In5N2P3 (Imm2)

The starting structure is that of InP (F-43m), with 2/5 of the P replaced by N in one ordered arrangement.

We optimised the atoms and lattice with plane-wave PBEsol in VASP, keeping the symmetry. For comparison we relaxed it with the machine-learned potential PET-OMAD-S.

Computing times, on virtual CPUs of a shared server
Method | k-points | One run
PBEsol (VASP) | 7×7×7 | 4.7 min on 2 CPUs
PET-OMAD-S | n/a | under 1 s on 1 CPU
One run is the wall time to compute the 10-atom cell from scratch, at fixed geometry with those k-points, plus any analysis of its bands, orbitals and charges, which differs between methods.

The formation energy's elemental references include orthorhombic P.

The crystal is orthorhombic (Imm2). Its primitive cell in extended XYZ format, in Å:
10
Lattice="-3.8835 0 0 0 0 -5.4229 1.9417 -9.8993 -2.7115" pbc="T T T"
N -1.942 -4.129 -1.402
N 0 -5.77 -4.113
P -1.942 0 -1.341
P 0 -2.237 -4.083
P -1.942 -7.662 -6.794
In 0 -4.227 -5.681
In -1.942 -5.672 -2.97
In 0 -7.647 -5.22
In 0 0 -5.204
In -1.942 -2.252 -2.509

Formation energy (eV/atom): PBEsol gives −0.033, PET-OMAD-S gives −0.028
Volume per atom (Å³): PBEsol gives 20.85, PET-OMAD-S gives 20.85
Bulk modulus (GPa): PBEsol gives 82, PET-OMAD-S gives 81
Shear modulus (GPa): PBEsol gives 37, PET-OMAD-S gives 35
Highest TO phonon at Γ (cm⁻¹): PBEsol gives 493, PET-OMAD-S gives 490

It has no band gap in PBEsol.

At 0 K, PBEsol finds no imaginary vibration at the zone centre.